Relaxed structures: CsAgCl2

In CsAgCl2, every Ag atom was replaced by K or Cu. Each began in the structure of CsAgCl2, and the atoms and the lattice relaxed within its symmetry.

CsAgCl2 (R-3m), relaxed in HSE06 (VASP):
{"group": "R-3m", "cell": {"a": 5.388, "c": 23.864}, "sites": [["Ag", "3b", 0, 0, 0.5], ["Cl", "6c", 0, 0, 0.4022], ["Cs", "3a", 0, 0, 0]]}

CsAgCl2 (R-3m), relaxed in PBEsol (Quantum ESPRESSO):
{"group": "R-3m", "cell": {"a": 5.344, "c": 22.87}, "sites": [["Ag", "3b", 0, 0, 0.5], ["Cl", "6c", 0, 0, 0.3995], ["Cs", "3a", 0, 0, 0]]}

CsAgCl2 (R-3m), relaxed in r2SCAN (VASP):
{"group": "R-3m", "cell": {"a": 5.36, "c": 23.575}, "sites": [["Ag", "3b", 0, 0, 0.5], ["Cl", "6c", 0, 0, 0.4014], ["Cs", "3a", 0, 0, 0]]}

CsKCl2 (R-3m), unstable to distortion according to a learned potential, relaxed in HSE06 (VASP):
{"group": "R-3m", "cell": {"a": 5.241, "c": 28.155}, "sites": [["Cl", "6c", 0, 0, 0.3994], ["Cs", "3a", 0, 0, 0], ["K", "3b", 0, 0, 0.5]]}

CsKCl2 (R-3m), unstable to distortion according to a learned potential, relaxed in PBEsol (Quantum ESPRESSO):
{"group": "R-3m", "cell": {"a": 5.141, "c": 27.617}, "sites": [["Cl", "6c", 0, 0, 0.3986], ["Cs", "3a", 0, 0, 0], ["K", "3b", 0, 0, 0.5]]}

CsKCl2 (R-3m), unstable to distortion according to a learned potential, relaxed in r2SCAN (VASP):
{"group": "R-3m", "cell": {"a": 5.194, "c": 28.172}, "sites": [["Cl", "6c", 0, 0, 0.3994], ["Cs", "3a", 0, 0, 0], ["K", "3b", 0, 0, 0.5]]}

CsCuCl2 (R-3m), relaxed in HSE06 (VASP) (doubtful: two programs disagree under PBEsol):
{"group": "R-3m", "cell": {"a": 5.441, "c": 22.061}, "sites": [["Cl", "6c", 0, 0, 0.4045], ["Cs", "3a", 0, 0, 0], ["Cu", "3b", 0, 0, 0.5]]}

CsCuCl2 (R-3m), relaxed in PBEsol (Quantum ESPRESSO) (doubtful: two programs disagree under PBEsol):
{"group": "R-3m", "cell": {"a": 5.42, "c": 20.912}, "sites": [["Cl", "6c", 0, 0, 0.4009], ["Cs", "3a", 0, 0, 0], ["Cu", "3b", 0, 0, 0.5]]}

CsCuCl2 (R-3m), relaxed in r2SCAN (VASP) (doubtful: two programs disagree under PBEsol):
{"group": "R-3m", "cell": {"a": 5.499, "c": 21.304}, "sites": [["Cl", "6c", 0, 0, 0.402], ["Cs", "3a", 0, 0, 0], ["Cu", "3b", 0, 0, 0.5]]}

CsKCl2 (R-3m), held on the lattice of CsAgCl2, relaxed in HSE06 (VASP):
{"group": "R-3m", "cell": {"a": 5.393, "c": 23.846}, "sites": [["Cl", "6c", 0, 0, 0.3856], ["Cs", "3a", 0, 0, 0], ["K", "3b", 0, 0, 0.5]]}

CsKCl2 (R-3m), held on the lattice of CsAgCl2, relaxed in PBEsol (Quantum ESPRESSO):
{"group": "R-3m", "cell": {"a": 5.344, "c": 22.869}, "sites": [["Cl", "6c", 0, 0, 0.382], ["Cs", "3a", 0, 0, 0], ["K", "3b", 0, 0, 0.5]]}

CsKCl2 (R-3m), held on the lattice of CsAgCl2, relaxed in r2SCAN (VASP):
{"group": "R-3m", "cell": {"a": 5.357, "c": 23.587}, "sites": [["Cl", "6c", 0, 0, 0.3845], ["Cs", "3a", 0, 0, 0], ["K", "3b", 0, 0, 0.5]]}
